Relaxed structures: V2Pt3Zn

In V2Pt3Zn, every Pt atom was replaced by Cu or Ag. Each began in the structure of V2Pt3Zn, and the atoms and the lattice relaxed within its symmetry.

V2Pt3Zn (P4/mmm), relaxed in r2SCAN+rVV10:
{"group": "P4/mmm", "cell": {"a": 2.72, "c": 11.294}, "sites": [["Pt", "1c", 0.5, 0.5, 0], ["Pt", "2h", 0.5, 0.5, 0.3321], ["V", "2g", 0, 0, 0.1697], ["Zn", "1b", 0, 0, 0.5]]}

V2Cu3Zn (P4/mmm), relaxed in PBEsol (doubtful: two programs disagree under PBEsol):
{"group": "P4/mmm", "cell": {"a": 2.547, "c": 11.247}, "sites": [["Cu", "1c", 0.5, 0.5, 0], ["Cu", "2h", 0.5, 0.5, 0.3364], ["V", "2g", 0, 0, 0.1683], ["Zn", "1b", 0, 0, 0.5]]}

V2Cu3Zn (P4/mmm), relaxed in r2SCAN+rVV10:
{"group": "P4/mmm", "cell": {"a": 2.557, "c": 11.213}, "sites": [["Cu", "1c", 0.5, 0.5, 0], ["Cu", "2h", 0.5, 0.5, 0.3374], ["V", "2g", 0, 0, 0.1686], ["Zn", "1b", 0, 0, 0.5]]}

V2Ag3Zn (P4/mmm), not the ground state, relaxed in PBEsol (doubtful):
{"group": "P4/mmm", "cell": {"a": 2.682, "c": 12.423}, "sites": [["Ag", "1c", 0.5, 0.5, 0], ["Ag", "2h", 0.5, 0.5, 0.3358], ["V", "2g", 0, 0, 0.1679], ["Zn", "1b", 0, 0, 0.5]]}

V2Ag3Zn (P4/mmm), not the ground state, relaxed in r2SCAN+rVV10 (doubtful):
{"group": "P4/mmm", "cell": {"a": 2.712, "c": 12.295}, "sites": [["Ag", "1c", 0.5, 0.5, 0], ["Ag", "2h", 0.5, 0.5, 0.3371], ["V", "2g", 0, 0, 0.1682], ["Zn", "1b", 0, 0, 0.5]]}

V2Ag3Zn (P4/mmm), held on the lattice of V2Pt3Zn, relaxed in r2SCAN:
{"group": "P4/mmm", "cell": {"a": 2.728, "c": 11.339}, "sites": [["Ag", "1c", 0.5, 0.5, 0], ["Ag", "2h", 0.5, 0.5, 0.34], ["V", "2g", 0, 0, 0.1696], ["Zn", "1b", 0, 0, 0.5]]}

V2Ag3Zn (P4/mmm), held on the lattice of V2Pt3Zn, relaxed in PBEsol:
{"group": "P4/mmm", "cell": {"a": 2.713, "c": 11.293}, "sites": [["Ag", "1c", 0.5, 0.5, 0], ["Ag", "2h", 0.5, 0.5, 0.3391], ["V", "2g", 0, 0, 0.1694], ["Zn", "1b", 0, 0, 0.5]]}

V2Ag3Zn (P4/mmm), held on the lattice of V2Pt3Zn, relaxed in r2SCAN+rVV10:
{"group": "P4/mmm", "cell": {"a": 2.72, "c": 11.295}, "sites": [["Ag", "1c", 0.5, 0.5, 0], ["Ag", "2h", 0.5, 0.5, 0.3403], ["V", "2g", 0, 0, 0.1697], ["Zn", "1b", 0, 0, 0.5]]}
